GePoTe (P21/m)

This crystal was derived from GeSeTe (P21/m) by replacing Se by Po.

VASP relaxed the cell in rev-vdW-DF2, with PBE PAW potentials (Ge_d, Te, Po_d), a 520 eV cutoff, Gaussian smearing of 0.1 eV. That geometry also served for the hybrid HSE06 (VASP) and r2SCAN+rVV10 (VASP).

Computing times, on virtual CPUs of a shared Intel Xeon server
Method | k-points | One run
rev-vdW-DF2 (VASP) | 7×10×6 | 2.5 min on 12 CPUs
r2SCAN+rVV10 (VASP) | 7×10×6 | 6.7 min on 8 CPUs
rMS-RPBEl (VASP) | 7×10×6 | 3.6 min on 8 CPUs
HSE06 (VASP) | 6×8×6 | 73 min on 16 CPUs
One run is the wall time to compute the 6-atom cell from scratch, at fixed geometry with those k-points, plus any analysis of its bands, orbitals and charges, which differs between methods. HSE06 (VASP) takes its exact exchange from every second k-point along each axis.

Spin-orbit coupling splits the 6p bands of Po by 2 eV or more, so the gaps, masses and densities of states of a method without it are rough. Optical values are for the mean permittivity over polarisations, from direct transitions, broadened by 0.1 eV or more, and lack excitons, local fields and phonons. They have a k-mesh of their own (12×16×10), which can leave them a few per cent off. Free electrons have Gaussian fillings of 0.2 eV here, and an assumed damping of 0.1 eV. In tests on known metals, the reflectance of orange or red light was typically 5 points off, but up to 30 in coloured ones such as copper and gold. In tests on known crystals, the index and extinction at 193 nm were typically 0.1 off, and at times 0.6. HSE06 tends to make a metal's bands too wide and its moments too large, so a GGA is often nearer to measurement. The density of states is a broadened average over interpolated bands, and can be 20% or more from the value at the Fermi level itself.

{"space_group": "P21/m (No. 11)", "abc_angstrom": [6.128, 4.126, 7.228], "angles": [90, 99.58, 90], "sites": [["Ge", "2e", 0.0615, 0.75, 0.2375], ["Po", "2e", 0.6875, 0.25, 0.0772], ["Te", "2e", 0.2798, 0.25, 0.4454]]}

Property | Method and value
Formation energy (eV/atom) | rev-vdW-DF2 gives 0.049
Volume per atom (Å³) | rev-vdW-DF2 gives 30.03
Reflectance at 589 nm (%) | rev-vdW-DF2 gives 60.3, r2SCAN+rVV10 gives 64.0
Refractive index at 589 nm | rev-vdW-DF2 gives 2.40, r2SCAN+rVV10 gives 2.22
Extinction coefficient at 193 nm | rev-vdW-DF2 gives 1.72, r2SCAN+rVV10 gives 1.76
Density of states at E_F (states/eV per atom) | rev-vdW-DF2 gives 0.41, HSE06 gives 0.25, r2SCAN+rVV10 gives 0.33

It has no band gap in rev-vdW-DF2, and the states at the Fermi level are mainly Te p and Po p. It has none in HSE06 either. With 9×13×8 k-points in place of 7×10×6, rev-vdW-DF2 gives a density of states at E_F of 0.45 states/eV per atom.

In rev-vdW-DF2 it is unstable against its elements.